Relaxed structures: ScZrSnC

In ScZrSnC, one C atom in 8 was replaced by N or P. All runs used one cell of 32 atoms, in which the atoms and the lattice relaxed.

ScZrSnC (P-6m2), relaxed in PBEsol:
{"group": "P-6m2", "cell": {"a": 3.336, "c": 14.649}, "sites": [["C", "2h", "1/3", "2/3", 0.2477], ["Sc", "2i", "2/3", "1/3", 0.332], ["Sn", "1b", 0, 0, 0.5], ["Sn", "1e", "2/3", "1/3", 0], ["Zr", "2g", 0, 0, 0.1655]]}

ScZrSnC (P-6m2), relaxed in r2SCAN+D3(BJ):
{"group": "P-6m2", "cell": {"a": 3.357, "c": 14.645}, "sites": [["C", "2h", "1/3", "2/3", 0.2478], ["Sc", "2i", "2/3", "1/3", 0.3328], ["Sn", "1b", 0, 0, 0.5], ["Sn", "1e", "2/3", "1/3", 0], ["Zr", "2g", 0, 0, 0.1655]]}

ScZrSnC (P-6m2), relaxed in HISS:
{"group": "P-6m2", "cell": {"a": 3.356, "c": 14.66}, "sites": [["C", "2h", "1/3", "2/3", 0.2473], ["Sc", "2i", "2/3", "1/3", 0.3315], ["Sn", "1b", 0, 0, 0.5], ["Sn", "1e", "2/3", "1/3", 0], ["Zr", "2g", 0, 0, 0.1653]]}

ScZrSnC (P-6m2), relaxed in HSE06:
{"group": "P-6m2", "cell": {"a": 3.359, "c": 14.714}, "sites": [["C", "2h", "1/3", "2/3", 0.2473], ["Sc", "2i", "2/3", "1/3", 0.3313], ["Sn", "1b", 0, 0, 0.5], ["Sn", "1e", "2/3", "1/3", 0], ["Zr", "2g", 0, 0, 0.1654]]}

N substituting for C in ScZrSnC (P-6m2), 1 in 8, relaxed in r2SCAN:
{"group": "P3m1", "cell": {"a": 6.724, "c": 14.703}, "sites": [["C", "1a", 0, 0, 0.7522], ["C", "3d", 0.0007, 0.5003, 0.2483], ["C", "3d", 0.5001, 0.0001, 0.752], ["N", "1a", 0, 0, 0.2502], ["Sc", "1c", "2/3", "1/3", 0.3325], ["Sc", "1c", "2/3", "1/3", 0.6673], ["Sc", "3d", 0.1654, 0.3308, 0.3313], ["Sc", "3d", 0.1668, 0.3335, 0.6677], ["Sn", "1b", "1/3", "2/3", 0.4987], ["Sn", "1c", "2/3", "1/3", 0.0011], ["Sn", "3d", 0.1662, 0.3324, 0.0004], ["Sn", "3d", 0.3316, 0.1658, 0.4993], ["Zr", "1b", "1/3", "2/3", 0.1652], ["Zr", "1b", "1/3", "2/3", 0.8347], ["Zr", "3d", 0.3332, 0.1666, 0.1659], ["Zr", "3d", 0.3334, 0.1667, 0.8345]]}

N substituting for C in ScZrSnC (P-6m2), 1 in 8, relaxed in PBEsol:
{"group": "P3m1", "cell": {"a": 6.651, "c": 14.63}, "sites": [["C", "1a", 0, 0, 0.752], ["C", "3d", 0.0006, 0.5003, 0.2485], ["C", "3d", 0.5, 0.0001, 0.7519], ["N", "1a", 0, 0, 0.2501], ["Sc", "1c", "2/3", "1/3", 0.3323], ["Sc", "1c", "2/3", "1/3", 0.6676], ["Sc", "3d", 0.1652, 0.3305, 0.3311], ["Sc", "3d", 0.1667, 0.3335, 0.6678], ["Sn", "1b", "1/3", "2/3", 0.4987], ["Sn", "1c", "2/3", "1/3", 0.0011], ["Sn", "3d", 0.1664, 0.3327, 0.0003], ["Sn", "3d", 0.3321, 0.166, 0.4993], ["Zr", "1b", "1/3", "2/3", 0.1652], ["Zr", "1b", "1/3", "2/3", 0.8347], ["Zr", "3d", 0.3325, 0.1663, 0.166], ["Zr", "3d", 0.3334, 0.1667, 0.8345]]}

N substituting for C in ScZrSnC (P-6m2), 1 in 8, relaxed in r2SCAN+D3(BJ):
{"group": "P3m1", "cell": {"a": 6.691, "c": 14.627}, "sites": [["C", "1a", 0, 0, 0.7519], ["C", "3d", 0.0007, 0.5003, 0.2487], ["C", "3d", 0.5001, 0.0001, 0.7517], ["N", "1a", 0, 0, 0.2505], ["Sc", "1c", "2/3", "1/3", 0.3331], ["Sc", "1c", "2/3", "1/3", 0.6667], ["Sc", "3d", 0.1654, 0.3307, 0.3319], ["Sc", "3d", 0.1668, 0.3335, 0.6671], ["Sn", "1b", "1/3", "2/3", 0.4987], ["Sn", "1c", "2/3", "1/3", 0.0011], ["Sn", "3d", 0.1662, 0.3325, 0.0004], ["Sn", "3d", 0.3317, 0.1658, 0.4993], ["Zr", "1b", "1/3", "2/3", 0.1651], ["Zr", "1b", "1/3", "2/3", 0.8348], ["Zr", "3d", 0.333, 0.1665, 0.1658], ["Zr", "3d", 0.3334, 0.1667, 0.8346]]}

N substituting for C in ScZrSnC (P-6m2), 1 in 8, relaxed in HISS:
{"group": "P3m1", "cell": {"a": 6.687, "c": 14.643}, "sites": [["C", "1a", 0, 0, 0.7523], ["C", "3d", 0.0008, 0.5004, 0.2482], ["C", "3d", 0.5001, 0.0002, 0.7522], ["N", "1a", 0, 0, 0.2501], ["Sc", "1c", "2/3", "1/3", 0.3319], ["Sc", "1c", "2/3", "1/3", 0.668], ["Sc", "3d", 0.1655, 0.3309, 0.3307], ["Sc", "3d", 0.1668, 0.3337, 0.6683], ["Sn", "1b", "1/3", "2/3", 0.4988], ["Sn", "1c", "2/3", "1/3", 0.001], ["Sn", "3d", 0.1663, 0.3325, 0.0004], ["Sn", "3d", 0.3315, 0.1657, 0.4992], ["Zr", "1b", "1/3", "2/3", 0.165], ["Zr", "1b", "1/3", "2/3", 0.835], ["Zr", "3d", 0.3333, 0.1667, 0.8347], ["Zr", "3d", 0.3338, 0.1669, 0.1656]]}

N substituting for C in ScZrSnC (P-6m2), 1 in 8, relaxed in HSE06:
{"group": "P3m1", "cell": {"a": 6.694, "c": 14.697}, "sites": [["C", "1a", 0, 0, 0.7524], ["C", "3d", 0.0008, 0.5004, 0.2482], ["C", "3d", 0.5001, 0.0002, 0.7522], ["N", "1a", 0, 0, 0.25], ["Sc", "1c", "2/3", "1/3", 0.3317], ["Sc", "1c", "2/3", "1/3", 0.6682], ["Sc", "3d", 0.1654, 0.3307, 0.3305], ["Sc", "3d", 0.1668, 0.3337, 0.6685], ["Sn", "1b", "1/3", "2/3", 0.4988], ["Sn", "1c", "2/3", "1/3", 0.0011], ["Sn", "3d", 0.1663, 0.3326, 0.0004], ["Sn", "3d", 0.3317, 0.1658, 0.4992], ["Zr", "1b", "1/3", "2/3", 0.1652], ["Zr", "1b", "1/3", "2/3", 0.8348], ["Zr", "3d", 0.3333, 0.1667, 0.8346], ["Zr", "3d", 0.3333, 0.1667, 0.1658]]}

P substituting for C in ScZrSnC (P-6m2), 1 in 8, relaxed in r2SCAN:
{"group": "P3m1", "cell": {"a": 6.821, "c": 14.729}, "sites": [["C", "1a", 0, 0, 0.752], ["C", "3d", 0, 0.5, 0.7526], ["C", "3d", 0.0024, 0.5012, 0.2468], ["P", "1a", 0, 0, 0.253], ["Sc", "1c", "2/3", "1/3", 0.3317], ["Sc", "1c", "2/3", "1/3", 0.6686], ["Sc", "3d", 0.1662, 0.3324, 0.6681], ["Sc", "3d", 0.1785, 0.357, 0.3373], ["Sn", "1b", "1/3", "2/3", 0.505], ["Sn", "1c", "2/3", "1/3", 0.9951], ["Sn", "3d", 0.1674, 0.3348, 0.9987], ["Sn", "3d", 0.337, 0.1685, 0.5006], ["Zr", "1b", "1/3", "2/3", 0.1655], ["Zr", "1b", "1/3", "2/3", 0.8334], ["Zr", "3d", 0.3329, 0.1664, 0.8338], ["Zr", "3d", 0.3537, 0.1769, 0.1607]]}

P substituting for C in ScZrSnC (P-6m2), 1 in 8, relaxed in PBEsol:
{"group": "P3m1", "cell": {"a": 6.744, "c": 14.657}, "sites": [["C", "1a", 0, 0, 0.7519], ["C", "3d", 0, 0.5, 0.7524], ["C", "3d", 0.0019, 0.501, 0.2468], ["P", "1a", 0, 0, 0.2538], ["Sc", "1c", "2/3", "1/3", 0.3313], ["Sc", "1c", "2/3", "1/3", 0.6687], ["Sc", "3d", 0.1662, 0.3324, 0.6684], ["Sc", "3d", 0.179, 0.358, 0.3371], ["Sn", "1b", "1/3", "2/3", 0.5053], ["Sn", "1c", "2/3", "1/3", 0.9951], ["Sn", "3d", 0.1671, 0.3343, 0.9987], ["Sn", "3d", 0.3362, 0.1681, 0.5005], ["Zr", "1b", "1/3", "2/3", 0.165], ["Zr", "1b", "1/3", "2/3", 0.8335], ["Zr", "3d", 0.3329, 0.1665, 0.8337], ["Zr", "3d", 0.3528, 0.1764, 0.1607]]}

P substituting for C in ScZrSnC (P-6m2), 1 in 8, relaxed in r2SCAN+D3(BJ):
{"group": "P3m1", "cell": {"a": 6.786, "c": 14.652}, "sites": [["C", "1a", 0, 0, 0.7517], ["C", "3d", 0, 0.5, 0.7523], ["C", "3d", 0.0023, 0.5012, 0.2471], ["P", "1a", 0, 0, 0.2534], ["Sc", "1c", "2/3", "1/3", 0.3322], ["Sc", "1c", "2/3", "1/3", 0.668], ["Sc", "3d", 0.1662, 0.3323, 0.6675], ["Sc", "3d", 0.1784, 0.3569, 0.338], ["Sn", "1b", "1/3", "2/3", 0.5051], ["Sn", "1c", "2/3", "1/3", 0.9951], ["Sn", "3d", 0.1674, 0.3348, 0.9988], ["Sn", "3d", 0.3367, 0.1684, 0.5005], ["Zr", "1b", "1/3", "2/3", 0.1653], ["Zr", "1b", "1/3", "2/3", 0.8335], ["Zr", "3d", 0.3329, 0.1664, 0.8339], ["Zr", "3d", 0.3533, 0.1766, 0.1605]]}

P substituting for C in ScZrSnC (P-6m2), 1 in 8, relaxed in HISS:
{"group": "P3m1", "cell": {"a": 6.784, "c": 14.671}, "sites": [["C", "1a", 0, 0, 0.7521], ["C", "3d", 0.0001, 0.5, 0.7527], ["C", "3d", 0.0029, 0.5015, 0.2466], ["P", "1a", 0, 0, 0.2525], ["Sc", "1c", "2/3", "1/3", 0.3313], ["Sc", "1c", "2/3", "1/3", 0.6691], ["Sc", "3d", 0.1662, 0.3323, 0.6688], ["Sc", "3d", 0.1781, 0.3562, 0.3366], ["Sn", "1b", "1/3", "2/3", 0.5046], ["Sn", "1c", "2/3", "1/3", 0.9953], ["Sn", "3d", 0.1675, 0.335, 0.9986], ["Sn", "3d", 0.3358, 0.1679, 0.5005], ["Zr", "1b", "1/3", "2/3", 0.1655], ["Zr", "1b", "1/3", "2/3", 0.8337], ["Zr", "3d", 0.3332, 0.1666, 0.8342], ["Zr", "3d", 0.3541, 0.177, 0.1605]]}

P substituting for C in ScZrSnC (P-6m2), 1 in 8, relaxed in HSE06:
{"group": "P3m1", "cell": {"a": 6.79, "c": 14.726}, "sites": [["C", "1a", 0, 0, 0.7521], ["C", "3d", 0.0001, 0.5, 0.7527], ["C", "3d", 0.0027, 0.5013, 0.2466], ["P", "1a", 0, 0, 0.2526], ["Sc", "1c", "2/3", "1/3", 0.3311], ["Sc", "1c", "2/3", "1/3", 0.6693], ["Sc", "3d", 0.1662, 0.3323, 0.6691], ["Sc", "3d", 0.1783, 0.3566, 0.3364], ["Sn", "1b", "1/3", "2/3", 0.5048], ["Sn", "1c", "2/3", "1/3", 0.9953], ["Sn", "3d", 0.1673, 0.3347, 0.9986], ["Sn", "3d", 0.3359, 0.168, 0.5005], ["Zr", "1b", "1/3", "2/3", 0.1654], ["Zr", "1b", "1/3", "2/3", 0.8336], ["Zr", "3d", 0.3332, 0.1666, 0.834], ["Zr", "3d", 0.354, 0.177, 0.1607]]}
